Computed properties of Zr2NbMoC4 (C2/m)

The starting structure is that of ZrNbC2 (R-3m), with half of the Nb replaced by Mo in one ordered arrangement.

PBE: plane-wave DFT, gave the structure
MACE-MPA-0: machine-learned potential, relaxed for itself

Computing times, on virtual CPUs of a shared Intel Xeon (Granite Rapids) server
Method | k-points | One run
PBE | 12×12×7 | 2 min on 2 CPUs
r2SCAN | 12×12×7 | 2.4 min on 1 CPU
MACE-MPA-0 | n/a | under 1 s on 1 CPU
One run is the wall time to compute the 8-atom cell from scratch, at fixed geometry with those k-points, plus any analysis of its bands, orbitals and charges, which differs between methods.

The density of states is a broadened average over interpolated bands, and can be 20% or more from the value at the Fermi level itself. The formation energy's elemental references include diamond-cubic C.

The crystal is monoclinic (C2/m). Its primitive cell in POSCAR format:
Zr2NbMoC4
1.0
5.3632 -1.6062 0.0063
5.3632 1.6062 0.0063
-0.9633 0 5.4807
C Zr Nb Mo
4 2 1 1
Direct
0.8821 0.8821 0.1248
0.1179 0.1179 0.8752
0.3812 0.3812 0.6286
0.6188 0.6188 0.3714
0.7495 0.7495 0.7504
0.2505 0.2505 0.2496
0 0 0.5
0.5 0.5 0

At 0 K, PBE finds no imaginary vibration at the zone centre.

Formation energy (eV/atom): PBE gives −0.630, MACE-MPA-0 gives −0.595
Volume per atom (Å³): PBE gives 11.81, MACE-MPA-0 gives 11.89
Bulk modulus (GPa): PBE gives 269, MACE-MPA-0 gives 313
Density of states at E_F (states/eV per atom): PBE gives 0.37
Shear modulus (GPa): PBE gives 188, MACE-MPA-0 gives 178
Highest phonon at Γ (cm⁻¹): PBE gives 662, MACE-MPA-0 gives 659

It has no band gap in PBE.